Relaxed structures: FeCoPt2

Films of FeCoPt2 with (110) faces were cut to different thicknesses. Each has the bulk's composition, and bare surfaces. Indices refer to the conventional cell of the ordered crystal (Pmmm). On the tetragonal axes of the simpler crystal in which Fe and Co aren't told apart, (110) is of the type {101}. The in-plane lattice was held at the bulk's, and all atoms relaxed.

The (110) surface of FeCoPt2 (Pmmm), 4.3 Å film, spin-polarized, relaxed in PBEsol (VASP):
8
Lattice="5.3553 0 0 0 4.5529 0 0 0 15.1632" pbc="T T F"
Pt 1.333 0.78 6.493
Pt 4.023 0.78 6.493
Co 0 2.974 6.618
Fe 2.678 3.014 6.58
Co 0 1.425 8.545
Fe 2.678 1.385 8.583
Pt 1.333 3.619 8.67
Pt 4.023 3.619 8.67

The (110) surface of FeCoPt2 (Pmmm), 6.5 Å film, spin-polarized, relaxed in PBEsol (VASP):
12
Lattice="5.3553 0 0 0 4.5529 0 0 0 17.3264" pbc="T T F"
Pt 1.326 0.779 6.529
Pt 4.029 0.779 6.529
Fe 2.678 3.003 6.529
Co 0 2.976 6.57
Co 0 1.415 8.663
Fe 2.678 1.415 8.663
Pt 1.333 3.691 8.663
Pt 4.022 3.691 8.663
Pt 1.326 2.051 10.797
Pt 4.029 2.051 10.797
Co 0 4.407 10.757
Fe 2.678 4.38 10.797

The (110) surface of FeCoPt2 (Pmmm), 8.7 Å film, spin-polarized, relaxed in PBEsol (VASP):
16
Lattice="5.3553 0 0 0 4.5529 0 0 0 19.4895" pbc="T T F"
Pt 1.328 0.751 6.514
Pt 4.027 0.751 6.514
Fe 2.678 2.986 6.549
Co 0 2.949 6.593
Co 0 1.438 8.593
Fe 2.678 1.414 8.627
Pt 1.328 3.696 8.685
Pt 4.027 3.696 8.685
Pt 1.328 2.119 10.805
Pt 4.027 2.119 10.805
Co 0 4.376 10.897
Fe 2.678 4.4 10.863
Fe 2.678 2.828 12.94
Co 0 2.865 12.897
Pt 1.328 0.51 12.976
Pt 4.027 0.51 12.976
